Computed properties of TiRuIr6 (P4/mmm)

The starting structure is a calculated one from the Alexandria database (agm005810194).

Structure relaxed by r2SCAN in our DFT code. Relaxed separately: the hybrid HSE06 (our DFT code) and PBEsol (our DFT code).

Computing times, on virtual CPUs of a shared AMD EPYC server
Method | k-points | One run
r2SCAN (our DFT code) | 8×8×11 | 77 s on 1 CPU
PBEsol (our DFT code) | 8×8×11 | 41 s on 1 CPU
SCAN (VASP) | 8×8×11 | not given
OFR2 (VASP) | 8×8×11 | not given
HISS (our DFT code) | 7×7×9 | 44 s on 8 CPUs
HSE06 (our DFT code) | 7×7×9 | 36 s on 8 CPUs
One run is the wall time to compute the 8-atom cell from scratch, at fixed geometry with those k-points, plus any analysis of its bands, orbitals and charges, which differs between methods.

The resistivity is only the part that phonons cause in a perfect, ordered crystal, by the Boltzmann equation with harmonic phonons and no thermal expansion. In tests, half of 74 compounds measured 1.1 to 2 times r2SCAN's value, or 1.2 to 2.1 times PBEsol's, in part from their defects. A quarter measured more, carbides often several times as much, and a few about a third less than was computed. Spin-orbit coupling is left out, and can matter with Ir: in tests with Ta, W, Re, Ir and Pt, leaving it out put the resistivity 4 to 36% low. The mean over directions is the inverse of the mean conductivity, and is near a polycrystal's value. HSE06 tends to make a metal's bands too wide and its moments too large, so a GGA is often nearer to measurement.

The crystal is tetragonal (P4/mmm). Its primitive cell in fractional coordinates:
a, b, c = 5.431, 5.431, 3.848 Å; α, β, γ = 90°, 90°, 90°
Ti 0 0 0
Ru 0.5 0.5 0
Ir 0 0.5 0
Ir 0.5 0 0
Ir 0.2537 0.2537 0.5
Ir 0.7463 0.7463 0.5
Ir 0.7463 0.2537 0.5
Ir 0.2537 0.7463 0.5

Property | r2SCAN | HSE06 | PBEsol
Formation energy (eV/atom) | −0.373 | −0.407 | −0.345
Volume per atom (Å³) | 14.18 | 13.97 | 14.00
Resistivity from phonons at 300 K (mean over directions), in μΩ cm | 15.4 | n/a | 14.9
Bulk modulus (GPa) | n/a | n/a | 348

It has no band gap in r2SCAN, and the states at the Fermi level are mainly Ir d and Ru d. It has none in HISS or HSE06 either.

At 0 K, r2SCAN finds no imaginary vibration in a supercell of 128 atoms.